Crystal record: Sc4O3S3 (R32)

The starting structure is that of Al2O3 (R-3c), with Al replaced by Sc and half of the O replaced by S in one ordered arrangement.

The geometry is from PBE (our DFT code, 420 eV cutoff) under symmetry constraints. Single-point runs followed with the hybrid HSE06 (VASP). Values from the machine-learned potential SevenNet-l3i5 and r2SCAN (our DFT code) follow a separate relaxation.

Computing times, on virtual CPUs of a shared Intel Xeon (Granite Rapids) server
Method | k-points | One run
PBE (our DFT code) | 6×6×6 | 50 s on 1 CPU
r2SCAN (our DFT code) | 6×6×6 | 42 s on 1 CPU
HSE06 (VASP) | 3×3×3 | not given
SevenNet-l3i5 | n/a | under 1 s on 1 CPU
One run is the wall time to compute the 10-atom cell from scratch, at fixed geometry with those k-points, plus any analysis of its bands, orbitals and charges, which differs between methods.

The formation energy's elemental references include the S8 molecule. In PBE, the conduction edge lies off the points of symmetry and was only roughly located, which at times puts the electron mass 10% or more off. In PBE, the valence edge lies off the points of symmetry and was only roughly located, which at times puts the hole mass 10% or more off.

{"space_group": "R32 (No. 155, hexagonal axes)", "abc_angstrom": [5.849, 5.849, 16.307], "angles": [90, 90, 120], "sites": [["O", "9d", 0, 0.7004, 0], ["S", "9e", 0, 0.3025, 0.5], ["Sc", "6c", 0, 0, 0.0866], ["Sc", "6c", 0, 0, 0.377]]}

Band gap (eV): PBE gives 1.38, HSE06 gives 2.48, r2SCAN gives 1.72
Formation energy (eV/atom): PBE gives −2.512, SevenNet-l3i5 gives −2.523, r2SCAN gives −2.804
Volume per atom (Å³): PBE gives 16.11, SevenNet-l3i5 gives 16.07, r2SCAN gives 15.91
Bulk modulus (GPa): PBE gives 115, SevenNet-l3i5 gives 101
Harmonic-mean electron mass (m_e): PBE gives 1.961, r2SCAN gives 1.944
Harmonic-mean hole mass (m_e): PBE gives 0.66, r2SCAN gives 0.67
Shear modulus (GPa): PBE gives 47, SevenNet-l3i5 gives 37
Debye temperature from elasticity (K): PBE gives 494, SevenNet-l3i5 gives 440

In PBE the gap is indirect; the valence edge is mainly S p; the conduction edge is mainly Sc d.

At 0 K, PBE finds no imaginary vibration at the zone centre.